Relaxed structures: AuHf

Films of AuHf with (001) faces were cut to different thicknesses. Each has the bulk's composition, and bare surfaces. The in-plane lattice was held at the bulk's, and all atoms relaxed.

AuHf (P4/nmm), relaxed in r2SCAN (VASP):
{"group": "P4/nmm", "origin": 2, "cell": {"a": 3.483, "c": 6.326}, "sites": [["Au", "2c", 0.25, 0.25, 0.371], ["Hf", "2c", 0.25, 0.25, 0.8514]]}

AuHf (P4/nmm), relaxed in PBEsol (GPAW):
{"group": "P4/nmm", "origin": 2, "cell": {"a": 3.474, "c": 6.283}, "sites": [["Au", "2c", 0.25, 0.25, 0.3719], ["Hf", "2c", 0.25, 0.25, 0.8522]]}

The (001) surface of AuHf (P4/nmm), 6.3 Å film, relaxed in r2SCAN (VASP):
4
Lattice="3.4835 0 0 0 3.4835 0 0 0 17.4025" pbc="T T F"
Hf 1.742 0 6.552
Au 0 1.742 7.875
Au 1.742 0 9.527
Hf 0 1.742 10.851

The (001) surface of AuHf (P4/nmm), 6.3 Å film, relaxed in PBEsol (GPAW):
4
Lattice="3.4739 0 0 0 3.4739 0 0 0 17.4025" pbc="T T F"
Hf 1.737 0 6.546
Au 0 1.737 7.889
Au 1.737 0 9.514
Hf 0 1.737 10.857

The (001) surface of AuHf (P4/nmm), 12.5 Å film, relaxed in r2SCAN (VASP):
8
Lattice="3.4835 0 0 0 3.4835 0 0 0 23.6614" pbc="T T F"
Hf 1.742 0 6.559
Au 0 1.742 7.793
Au 1.742 0 9.451
Hf 0 1.742 10.904
Hf 1.742 0 12.757
Au 0 1.742 14.21
Au 1.742 0 15.868
Hf 0 1.742 17.102

The (001) surface of AuHf (P4/nmm), 12.5 Å film, relaxed in PBEsol (GPAW):
8
Lattice="3.4739 0 0 0 3.4739 0 0 0 23.6614" pbc="T T F"
Hf 1.737 0 6.572
Au 0 1.737 7.835
Au 1.737 0 9.465
Hf 0 1.737 10.913
Hf 1.737 0 12.748
Au 0 1.737 14.196
Au 1.737 0 15.826
Hf 0 1.737 17.089

The (001) surface of AuHf (P4/nmm), 18.8 Å film, relaxed in r2SCAN (VASP):
12
Lattice="3.4835 0 0 0 3.4835 0 0 0 29.9204" pbc="T T F"
Hf 1.742 0 6.527
Au 0 1.742 7.742
Au 1.742 0 9.418
Hf 0 1.742 10.873
Hf 1.742 0 12.734
Au 0 1.742 14.152
Au 1.742 0 15.768
Hf 0 1.742 17.186
Hf 1.742 0 19.047
Au 0 1.742 20.502
Au 1.742 0 22.178
Hf 0 1.742 23.393

The (001) surface of AuHf (P4/nmm), 18.8 Å film, relaxed in PBEsol (GPAW):
12
Lattice="3.4739 0 0 0 3.4739 0 0 0 29.9204" pbc="T T F"
Hf 1.737 0 6.558
Au 0 1.737 7.81
Au 1.737 0 9.451
Hf 0 1.737 10.898
Hf 1.737 0 12.744
Au 0 1.737 14.16
Au 1.737 0 15.76
Hf 0 1.737 17.177
Hf 1.737 0 19.023
Au 0 1.737 20.469
Au 1.737 0 22.11
Hf 0 1.737 23.363
